Computed properties of Ca3InO (P63/mmc)

The starting structure is a calculated one from the Alexandria database (agm003129607).

We optimised the atoms and lattice with plane-wave r2SCAN in our DFT code, keeping the symmetry. We then ran the hybrid HSE06 (our DFT code) on the result. For comparison we relaxed it with PBEsol (our DFT code) and the machine-learned potential MACE-MPA-0.

Computing times, on virtual CPUs of a shared AMD EPYC server
Method | k-points | One run
r2SCAN (our DFT code) | 6×6×6 | 55 s on 1 CPU
r2SCAN (VASP) | 6×6×6 | not given
PBEsol (our DFT code) | 6×6×6 | 32 s on 1 CPU
r2SCAN (our DFT code, second run) | 6×6×6 | 37 s on 1 CPU
HSE06 (our DFT code) | 6×6×6 | 43 s on 8 CPUs
HISS (our DFT code) | 6×6×6 | 54 s on 8 CPUs
MACE-MPA-0 | n/a | under 1 s on 1 CPU
One run is the wall time to compute the 10-atom cell from scratch, at fixed geometry with those k-points, plus any analysis of its bands, orbitals and charges, which differs between methods.

HSE06 tends to make a metal's bands too wide and its moments too large, so a GGA is often nearer to measurement. The density of states is a broadened average over interpolated bands, and can be 20% or more from the value at the Fermi level itself.

Property | r2SCAN | HSE06 | PBEsol | MACE-MPA-0
Formation energy (eV/atom) | −1.546 | n/a | −1.442 | −1.455
Volume per atom (Å³) | 23.88 | n/a | 23.22 | 24.59
Bulk modulus (GPa) | n/a | n/a | 43 | 36
Density of states at E_F (states/eV per atom) | 0.72 | 0.65 | 0.75 | n/a
Shear modulus (GPa) | n/a | n/a | 16 | 12
Highest phonon at Γ (cm⁻¹) | n/a | n/a | 466 | 423

It has no band gap in r2SCAN. It has none in HSE06 or HISS either.

At 0 K, PBEsol finds no imaginary vibration at the zone centre.

The crystal is hexagonal (P63/mmc). Its primitive cell in extended XYZ format, in Å:
10
Lattice="6.895 0 0 -3.4475 5.9713 0 0 0 5.8006" pbc="T T T"
O 0 0 2.9
O 0 0 0
Ca 3.448 4.086 4.35
Ca 0 1.885 1.45
Ca -1.815 5.029 1.45
Ca 5.263 0.943 4.35
Ca 1.633 0.943 4.35
Ca 1.815 5.029 1.45
In 0 3.981 4.35
In 3.448 1.99 1.45